Relaxed structures: FeZn13

In FeZn13, every Fe atom was replaced by Mn, Co, Ni or Rh. Each began in the structure of FeZn13, and the atoms and the lattice relaxed within its symmetry.

FeZn13 (C2/m), relaxed in HSE06 (our DFT code):
{"group": "C2/m", "cell": {"a": 10.8, "b": 7.543, "c": 5.07, "beta": 100.81}, "sites": [["Fe", "2c", 0, 0, 0.5], ["Zn", "2a", 0, 0, 0], ["Zn", "4i", 0.1143, 0.5, 0.9375], ["Zn", "4i", 0.2184, 0, 0.3687], ["Zn", "8j", 0.0747, 0.292, 0.3175], ["Zn", "8j", 0.1753, 0.1789, 0.7991]]}

FeZn13 (C2/m), relaxed in HSEsol (our DFT code):
{"group": "C2/m", "cell": {"a": 10.647, "b": 7.441, "c": 4.997, "beta": 100.85}, "sites": [["Fe", "2c", 0, 0, 0.5], ["Zn", "2a", 0, 0, 0], ["Zn", "4i", 0.1143, 0.5, 0.9371], ["Zn", "4i", 0.2188, 0, 0.369], ["Zn", "8j", 0.0748, 0.2924, 0.3175], ["Zn", "8j", 0.1754, 0.179, 0.7996]]}

FeZn13 (C2/m), relaxed in LDA (SIESTA):
{"group": "C2/m", "cell": {"a": 10.381, "b": 7.282, "c": 4.829, "beta": 101.02}, "sites": [["Fe", "2c", 0, 0, 0.5], ["Zn", "2a", 0, 0, 0], ["Zn", "4i", 0.1128, 0.5, 0.9271], ["Zn", "4i", 0.2211, 0, 0.3696], ["Zn", "8j", 0.0774, 0.2953, 0.3151], ["Zn", "8j", 0.1754, 0.1785, 0.8055]]}

MnZn13 (C2/m), spin-polarized, relaxed in HSE06 (our DFT code) (doubtful):
{"group": "C2/m", "cell": {"a": 11.082, "b": 7.514, "c": 5.219, "beta": 100.47}, "sites": [["Mn", "2c", 0, 0, 0.5], ["Zn", "2a", 0, 0, 0], ["Zn", "4i", 0.109, 0.5, 0.9223], ["Zn", "4i", 0.2169, 0, 0.3488], ["Zn", "8j", 0.0829, 0.3086, 0.3324], ["Zn", "8j", 0.1779, 0.1786, 0.8067]]}

MnZn13 (C2/m), spin-polarized, relaxed in HSEsol (our DFT code) (doubtful):
{"group": "C2/m", "cell": {"a": 10.929, "b": 7.384, "c": 5.121, "beta": 100.45}, "sites": [["Mn", "2c", 0, 0, 0.5], ["Zn", "2a", 0, 0, 0], ["Zn", "4i", 0.1091, 0.5, 0.9223], ["Zn", "4i", 0.2164, 0, 0.3484], ["Zn", "8j", 0.0824, 0.3085, 0.3331], ["Zn", "8j", 0.1779, 0.1782, 0.8066]]}

CoZn13 (C2/m), relaxed in HSE06 (our DFT code):
{"group": "C2/m", "cell": {"a": 10.763, "b": 7.565, "c": 5.035, "beta": 100.89}, "sites": [["Co", "2c", 0, 0, 0.5], ["Zn", "2a", 0, 0, 0], ["Zn", "4i", 0.1137, 0.5, 0.9331], ["Zn", "4i", 0.2202, 0, 0.369], ["Zn", "8j", 0.0759, 0.2926, 0.3173], ["Zn", "8j", 0.1762, 0.1784, 0.8]]}

CoZn13 (C2/m), relaxed in HSEsol (our DFT code):
{"group": "C2/m", "cell": {"a": 10.618, "b": 7.453, "c": 4.965, "beta": 100.84}, "sites": [["Co", "2c", 0, 0, 0.5], ["Zn", "2a", 0, 0, 0], ["Zn", "4i", 0.1136, 0.5, 0.9327], ["Zn", "4i", 0.2201, 0, 0.3683], ["Zn", "8j", 0.076, 0.2931, 0.3175], ["Zn", "8j", 0.1763, 0.1786, 0.8]]}

CoZn13 (C2/m), relaxed in LDA (SIESTA):
{"group": "C2/m", "cell": {"a": 10.381, "b": 7.262, "c": 4.815, "beta": 101.12}, "sites": [["Co", "2c", 0, 0, 0.5], ["Zn", "2a", 0, 0, 0], ["Zn", "4i", 0.1117, 0.5, 0.9224], ["Zn", "4i", 0.2211, 0, 0.3678], ["Zn", "8j", 0.0785, 0.297, 0.3166], ["Zn", "8j", 0.1761, 0.178, 0.8057]]}

NiZn13 (C2/m), relaxed in HSE06 (our DFT code):
{"group": "C2/m", "cell": {"a": 10.834, "b": 7.529, "c": 5.064, "beta": 100.76}, "sites": [["Ni", "2c", 0, 0, 0.5], ["Zn", "2a", 0, 0, 0], ["Zn", "4i", 0.1103, 0.5, 0.9233], ["Zn", "4i", 0.2188, 0, 0.3626], ["Zn", "8j", 0.0798, 0.2983, 0.3219], ["Zn", "8j", 0.1762, 0.1785, 0.8024]]}

NiZn13 (C2/m), relaxed in HSEsol (our DFT code):
{"group": "C2/m", "cell": {"a": 10.696, "b": 7.401, "c": 4.989, "beta": 100.77}, "sites": [["Ni", "2c", 0, 0, 0.5], ["Zn", "2a", 0, 0, 0], ["Zn", "4i", 0.11, 0.5, 0.9225], ["Zn", "4i", 0.2181, 0, 0.3604], ["Zn", "8j", 0.0801, 0.2996, 0.3235], ["Zn", "8j", 0.1763, 0.1782, 0.8031]]}

NiZn13 (C2/m), relaxed in LDA (SIESTA):
{"group": "C2/m", "cell": {"a": 10.436, "b": 7.22, "c": 4.827, "beta": 100.89}, "sites": [["Ni", "2c", 0, 0, 0.5], ["Zn", "2a", 0, 0, 0], ["Zn", "4i", 0.1089, 0.5, 0.914], ["Zn", "4i", 0.2195, 0, 0.3616], ["Zn", "8j", 0.0817, 0.3012, 0.3203], ["Zn", "8j", 0.1761, 0.1777, 0.8075]]}

RhZn13 (C2/m), relaxed in PBEsol (our DFT code):
{"group": "C2/m", "cell": {"a": 10.713, "b": 7.424, "c": 5.05, "beta": 101.28}, "sites": [["Rh", "2c", 0, 0, 0.5], ["Zn", "2a", 0, 0, 0], ["Zn", "4i", 0.1123, 0.5, 0.9294], ["Zn", "4i", 0.2237, 0, 0.3662], ["Zn", "8j", 0.08, 0.3036, 0.3228], ["Zn", "8j", 0.18, 0.1815, 0.8027]]}

RhZn13 (C2/m), relaxed in HSE06 (our DFT code):
{"group": "C2/m", "cell": {"a": 10.891, "b": 7.603, "c": 5.114, "beta": 101.12}, "sites": [["Rh", "2c", 0, 0, 0.5], ["Zn", "2a", 0, 0, 0], ["Zn", "4i", 0.1131, 0.5, 0.9321], ["Zn", "4i", 0.2233, 0, 0.3679], ["Zn", "8j", 0.0787, 0.2994, 0.32], ["Zn", "8j", 0.1789, 0.1808, 0.802]]}

RhZn13 (C2/m), relaxed in HSEsol (our DFT code):
{"group": "C2/m", "cell": {"a": 10.738, "b": 7.5, "c": 5.041, "beta": 100.9}, "sites": [["Rh", "2c", 0, 0, 0.5], ["Zn", "2a", 0, 0, 0], ["Zn", "4i", 0.1129, 0.5, 0.932], ["Zn", "4i", 0.2234, 0, 0.3665], ["Zn", "8j", 0.0787, 0.3, 0.3203], ["Zn", "8j", 0.1794, 0.181, 0.8019]]}
